Crystal record: WTiMo2C4 (Pmm2)

The starting structure is that of WMoC2 (Pmm2), with 1/2 of the W replaced by Ti in one ordered arrangement.

We optimised the atoms and lattice with plane-wave r2SCAN in our DFT code, keeping the symmetry. We then ran the hybrid HSE06 (our DFT code) on the result. For comparison we relaxed it with PBEsol (our DFT code) and the machine-learned potential SevenNet-0.

Computing times, on virtual CPUs of a shared AMD EPYC server
Method | k-points | One run
r2SCAN (our DFT code) | 12×12×4 | 96 s on 1 CPU
r2SCAN (GPAW) | 12×12×4 | not given
PBEsol (our DFT code) | 12×12×4 | 68 s on 1 CPU
SCAN+rVV10 (VASP) | 12×12×4 | not given
MS2 (VASP) | 12×12×4 | not given
HSE06 (our DFT code) | 10×10×3 | 1.8 min on 2 CPUs
SevenNet-0 | n/a | under 1 s on 1 CPU
One run is the wall time to compute the 8-atom cell from scratch, at fixed geometry with those k-points, plus any analysis of its bands, orbitals and charges, which differs between methods.

The formation energy's elemental references include diamond-cubic C. HSE06 tends to make a metal's bands too wide and its moments too large, so a GGA is often nearer to measurement. The density of states is a broadened average over interpolated bands, and can be 20% or more from the value at the Fermi level itself.

The crystal is orthorhombic, Pmm2 (No. 25), with a = 2.802 Å, b = 2.936 Å, c = 10.176 Å. Its sites are C 1a (0, 0, 0.5070), 1b (0, 1/2, 0.2449), 1a (0, 0, 0.9976), 1b (0, 1/2, 0.7524); Ti 1c (1/2, 0, 0.3286); Mo 1d (1/2, 1/2, 0.0819), 1d (1/2, 1/2, 0.5869); W 1c (1/2, 0, 0.8341).

Property | r2SCAN | HSE06 | PBEsol | SevenNet-0
Formation energy (eV/atom) | −0.198 | n/a | −0.192 | −0.227
Volume per atom (Å³) | 10.47 | n/a | 10.27 | 10.55
Bulk modulus (GPa) | n/a | n/a | 331 | 319
Density of states at E_F (states/eV per atom) | 0.49 | 0.38 | 0.55 | n/a
Shear modulus (GPa) | n/a | n/a | 183 | 133
Debye temperature from elasticity (K) | n/a | n/a | 667 | 576
Highest phonon at Γ (cm⁻¹) | n/a | n/a | 673 | 656

It has no band gap in r2SCAN, and the states at the Fermi level are mainly Mo d and Ti d. It has none in HSE06 either.

At 0 K, SevenNet-0 finds no imaginary vibration in a supercell of 32 atoms.